Relaxed structures: HfWTi2Si4

Biaxial strain was applied to HfWTi2Si4 in the (001) plane. Positive strain is tensile. Indices refer to the conventional cell of the ordered crystal (Pm). The atoms and the rest of the lattice relaxed, so that the only stress is the imposed one.

HfWTi2Si4 (Pm), relaxed in PBEsol (VASP):
{"group": "Pm", "cell": {"a": 4.993, "b": 3.684, "c": 6.461, "beta": 90.02}, "sites": [["Hf", "1b", 0.1302, 0.5, 0.8241], ["Si", "1a", 0.1439, 0, 0.5314], ["Si", "1a", 0.3634, 0, 0.0562], ["Si", "1b", 0.6398, 0.5, 0.9613], ["Si", "1b", 0.8502, 0.5, 0.4518], ["Ti", "1a", 0.6263, 0, 0.6766], ["Ti", "1b", 0.3688, 0.5, 0.3241], ["W", "1a", 0.8773, 0, 0.1745]]}

HfWTi2Si4 (Pm), -3% biaxial strain in the (001) plane, relaxed in PBEsol (VASP):
{"group": "Pm", "cell": {"a": 4.843, "b": 3.573, "c": 6.677, "beta": 90.05}, "sites": [["Hf", "1b", 0.1308, 0.5, 0.8172], ["Si", "1a", 0.1484, 0, 0.5301], ["Si", "1a", 0.3602, 0, 0.0549], ["Si", "1b", 0.644, 0.5, 0.9629], ["Si", "1b", 0.8456, 0.5, 0.4546], ["Ti", "1a", 0.6248, 0, 0.682], ["Ti", "1b", 0.368, 0.5, 0.3194], ["W", "1a", 0.8781, 0, 0.1789]]}

HfWTi2Si4 (Pm), -1.5% biaxial strain in the (001) plane, relaxed in PBEsol (VASP):
{"group": "Pm", "cell": {"a": 4.918, "b": 3.628, "c": 6.56, "beta": 90.03}, "sites": [["Hf", "1b", 0.1304, 0.5, 0.821], ["Si", "1a", 0.1459, 0, 0.5309], ["Si", "1a", 0.362, 0, 0.0558], ["Si", "1b", 0.6415, 0.5, 0.9618], ["Si", "1b", 0.8483, 0.5, 0.4532], ["Ti", "1a", 0.6255, 0, 0.6789], ["Ti", "1b", 0.3685, 0.5, 0.322], ["W", "1a", 0.8778, 0, 0.1766]]}

HfWTi2Si4 (Pm), +1.5% biaxial strain in the (001) plane, relaxed in PBEsol (VASP):
{"group": "Pm", "cell": {"a": 5.068, "b": 3.739, "c": 6.37, "beta": 90.03}, "sites": [["Hf", "1b", 0.1303, 0.5, 0.8269], ["Si", "1a", 0.1421, 0, 0.5317], ["Si", "1a", 0.3645, 0, 0.0564], ["Si", "1b", 0.6388, 0.5, 0.9613], ["Si", "1b", 0.8516, 0.5, 0.4503], ["Ti", "1a", 0.6273, 0, 0.6746], ["Ti", "1b", 0.3689, 0.5, 0.3261], ["W", "1a", 0.8766, 0, 0.1727]]}

HfWTi2Si4 (Pm), +3% biaxial strain in the (001) plane, relaxed in PBEsol (VASP):
{"group": "Pm", "cell": {"a": 5.143, "b": 3.794, "c": 6.283, "beta": 90.0}, "sites": [["Hf", "1b", 0.1306, 0.5, 0.8295], ["Si", "1a", 0.1407, 0, 0.5319], ["Si", "1a", 0.3651, 0, 0.0564], ["Si", "1b", 0.6382, 0.5, 0.9616], ["Si", "1b", 0.8527, 0.5, 0.4484], ["Ti", "1a", 0.6288, 0, 0.6731], ["Ti", "1b", 0.369, 0.5, 0.328], ["W", "1a", 0.8749, 0, 0.171]]}

HfWTi2Si4 (Pm), +3% biaxial strain in the (001) plane, other dimensions held, relaxed in PBEsol (VASP):
{"group": "Pm", "cell": {"a": 5.143, "b": 3.794, "c": 6.46, "beta": 90.02}, "sites": [["Hf", "1b", 0.1306, 0.5, 0.827], ["Si", "1a", 0.1412, 0, 0.5315], ["Si", "1a", 0.3639, 0, 0.0563], ["Si", "1b", 0.6395, 0.5, 0.9628], ["Si", "1b", 0.8519, 0.5, 0.4487], ["Ti", "1a", 0.6275, 0, 0.6753], ["Ti", "1b", 0.3683, 0.5, 0.3256], ["W", "1a", 0.877, 0, 0.1728]]}
